Relaxed structures: Nb5Pd

In Nb5Pd, every Nb atom was replaced by Ti, V or Ta. Each began in the structure of Nb5Pd, and the atoms and the lattice relaxed within its symmetry.

Nb5Pd (Cmmm), relaxed in LDA (VASP):
{"group": "Cmmm", "cell": {"a": 4.576, "b": 13.317, "c": 3.269}, "sites": [["Nb", "2a", 0, 0, 0], ["Nb", "4i", 0, 0.3311, 0], ["Nb", "4j", 0, 0.1629, 0.5], ["Pd", "2c", 0, 0.5, 0.5]]}

Nb5Pd (Cmmm), relaxed in TM (VASP):
{"group": "Cmmm", "cell": {"a": 4.629, "b": 13.491, "c": 3.309}, "sites": [["Nb", "2a", 0, 0, 0], ["Nb", "4i", 0, 0.3317, 0], ["Nb", "4j", 0, 0.1633, 0.5], ["Pd", "2c", 0, 0.5, 0.5]]}

Nb5Pd (Cmmm), relaxed in HSE03 (our DFT code):
{"group": "Cmmm", "cell": {"a": 4.648, "b": 13.448, "c": 3.312}, "sites": [["Nb", "2a", 0, 0, 0], ["Nb", "4i", 0, 0.3306, 0], ["Nb", "4j", 0, 0.163, 0.5], ["Pd", "2c", 0, 0.5, 0.5]]}

Ti5Pd (Cmmm), relaxed in HSE06 (our DFT code):
{"group": "Cmmm", "cell": {"a": 4.366, "b": 13.874, "c": 3.256}, "sites": [["Pd", "2c", 0, 0.5, 0.5], ["Ti", "2a", 0, 0, 0], ["Ti", "4i", 0, 0.3418, 0], ["Ti", "4j", 0, 0.1805, 0.5]]}

Ti5Pd (Cmmm), relaxed in HSE03 (our DFT code):
{"group": "Cmmm", "cell": {"a": 4.385, "b": 13.869, "c": 3.245}, "sites": [["Pd", "2c", 0, 0.5, 0.5], ["Ti", "2a", 0, 0, 0], ["Ti", "4i", 0, 0.3424, 0], ["Ti", "4j", 0, 0.1799, 0.5]]}

V5Pd (Cmmm), relaxed in HSE06 (our DFT code):
{"group": "Cmmm", "cell": {"a": 4.414, "b": 12.145, "c": 2.965}, "sites": [["Pd", "2c", 0, 0.5, 0.5], ["V", "2a", 0, 0, 0], ["V", "4i", 0, 0.321, 0], ["V", "4j", 0, 0.1643, 0.5]]}

V5Pd (Cmmm), relaxed in HSE03 (our DFT code):
{"group": "Cmmm", "cell": {"a": 4.409, "b": 12.159, "c": 2.972}, "sites": [["Pd", "2c", 0, 0.5, 0.5], ["V", "2a", 0, 0, 0], ["V", "4i", 0, 0.3213, 0], ["V", "4j", 0, 0.1644, 0.5]]}

Ta5Pd (Cmmm), relaxed in LDA (VASP):
{"group": "Cmmm", "cell": {"a": 4.579, "b": 13.355, "c": 3.283}, "sites": [["Pd", "2c", 0, 0.5, 0.5], ["Ta", "2a", 0, 0, 0], ["Ta", "4i", 0, 0.3325, 0], ["Ta", "4j", 0, 0.1642, 0.5]]}

Ta5Pd (Cmmm), relaxed in TM (VASP):
{"group": "Cmmm", "cell": {"a": 4.639, "b": 13.504, "c": 3.309}, "sites": [["Pd", "2c", 0, 0.5, 0.5], ["Ta", "2a", 0, 0, 0], ["Ta", "4i", 0, 0.3327, 0], ["Ta", "4j", 0, 0.1648, 0.5]]}

Ta5Pd (Cmmm), relaxed in HSE06 (our DFT code):
{"group": "Cmmm", "cell": {"a": 4.718, "b": 13.502, "c": 3.283}, "sites": [["Pd", "2c", 0, 0.5, 0.5], ["Ta", "2a", 0, 0, 0], ["Ta", "4i", 0, 0.3317, 0], ["Ta", "4j", 0, 0.165, 0.5]]}

Ta5Pd (Cmmm), relaxed in HSE03 (our DFT code):
{"group": "Cmmm", "cell": {"a": 4.711, "b": 13.511, "c": 3.288}, "sites": [["Pd", "2c", 0, 0.5, 0.5], ["Ta", "2a", 0, 0, 0], ["Ta", "4i", 0, 0.3319, 0], ["Ta", "4j", 0, 0.165, 0.5]]}

V5Pd (Cmmm), held on the lattice of Nb5Pd, spin-polarized, relaxed in r2SCAN (our DFT code) (doubtful):
{"group": "Cmmm", "cell": {"a": 4.66, "b": 13.513, "c": 3.319}, "sites": [["Pd", "2c", 0, 0.5, 0.5], ["V", "2a", 0, 0, 0], ["V", "4i", 0, 0.3362, 0], ["V", "4j", 0, 0.1773, 0.5]]}

V5Pd (Cmmm), held on the lattice of Nb5Pd, spin-polarized, relaxed in PBEsol (our DFT code):
{"group": "Cmmm", "cell": {"a": 4.61, "b": 13.416, "c": 3.294}, "sites": [["Pd", "2c", 0, 0.5, 0.5], ["V", "2a", 0, 0, 0], ["V", "4i", 0, 0.3211, 0], ["V", "4j", 0, 0.1727, 0.5]]}
